Relaxed structures: BeInAlSe4

In BeInAlSe4, a fraction x of the Se atoms was replaced by Te. Every composition used one cell of 7 atoms with 4 of these sites, and the atoms and the lattice relaxed.

BeInAlTe2Se2 (C2), relaxed in r2SCAN:
{"group": "C2", "cell": {"a": 8.122, "b": 11.19, "c": 5.863, "beta": 133.4}, "sites": [["Al", "2b", 0, 0.7596, 0.5], ["Be", "2a", 0, 0.988, 0], ["In", "2b", 0, 0.254, 0.5], ["Se", "4c", 0.2179, 0.8911, 0.4642], ["Te", "4c", 0.2318, 0.6081, 0.9707]]}

BeInAlTe3Se (P1), relaxed in r2SCAN:
7
Lattice="-2.9295 2.9972 5.7694 2.9845 -2.903 5.7485 3.0012 2.9748 -5.7193" pbc="T T T"
Te 4.419 1.447 -1.218
Te 1.396 1.556 1.218
Al 0.006 3.089 2.849
In 3.073 0.033 2.873
Te -1.373 1.593 4.518
Be 2.99 2.982 5.871
Se 1.714 1.576 7.084

BeInAlTe4 (I-4), relaxed in r2SCAN:
{"group": "I-4", "cell": {"a": 6.078, "c": 11.794}, "sites": [["Al", "2c", 0, 0.5, 0.25], ["Be", "2a", 0, 0, 0], ["In", "2d", 0, 0.5, 0.75], ["Te", "8g", 0.2337, 0.2595, 0.1081]]}
